Computed properties of LaIr2PdAl4 (R-3m)

The starting structure is a calculated one from the Alexandria database (agm004806020).

How was it computed?
We optimised the atoms and lattice with plane-wave r2SCAN in our DFT code, keeping the symmetry. We then ran the hybrid HISS (our DFT code) on the result. For comparison we relaxed it with PBEsol (our DFT code) and the machine-learned potential PET-OMAD-S.

Computing times, on virtual CPUs of a shared AMD EPYC server
Method | k-points | One run
r2SCAN (our DFT code) | 10×10×10 | 62 s on 2 CPUs
r2SCAN (VASP) | 10×10×10 | not given
PBEsol (our DFT code) | 10×10×10 | 70 s on 1 CPU
r2SCAN+SOC (our DFT code) | 10×10×10 | 1.8 min on 2 CPUs
r2SCAN-L (VASP) | 10×10×10 | not given
HSE06 (our DFT code) | 10×10×10 | 2.1 min on 16 CPUs
HISS (our DFT code) | 10×10×10 | 1.8 min on 16 CPUs
PET-OMAD-S | n/a | under 1 s on 1 CPU
One run is the wall time to compute the 8-atom cell from scratch, at fixed geometry with those k-points, plus any analysis of its bands, orbitals and charges, which differs between methods.

HISS tends to make a metal's bands too wide and its moments too large, so a GGA is often nearer to measurement. HISS is a doubly range-separated hybrid on PBE, with exact exchange only at middle range. The density of states is a broadened average over interpolated bands, and can be 20% or more from the value at the Fermi level itself.

Where are the atoms?
data_LaIr2PdAl4
_symmetry_space_group_name_H-M 'R-3m'
_symmetry_Int_Tables_number 166
_cell_length_a 4.235
_cell_length_b 4.235
_cell_length_c 27.263
_cell_angle_alpha 90
_cell_angle_beta 90
_cell_angle_gamma 120
loop_
_atom_site_label
_atom_site_fract_x
_atom_site_fract_y
_atom_site_fract_z
Al1 0 0 0.1317
Al2 0 0 0.408
Pd1 0 0 0.5
La1 0 0 0
Ir1 0 0 0.2292

What does the calculation predict?
Property | r2SCAN | PBEsol | PET-OMAD-S | HISS
Formation energy (eV/atom) | −0.871 | −0.787 | −0.786 | n/a
Volume per atom (Å³) | 17.64 | 17.30 | 17.21 | n/a
Bulk modulus (GPa) | n/a | 120 | 116 | n/a
Density of states at E_F (states/eV per atom) | 0.37 | 0.40 | n/a | 0.30
Shear modulus (GPa) | n/a | 65 | 59 | n/a
Debye temperature from elasticity (K) | n/a | 348 | 332 | n/a
Highest phonon at Γ (cm⁻¹) | n/a | 342 | 335 | n/a

It has no band gap in r2SCAN. It has none in HSE06 or HISS either.

What is known of its stability?
At 0 K, PBEsol finds no imaginary vibration at the zone centre.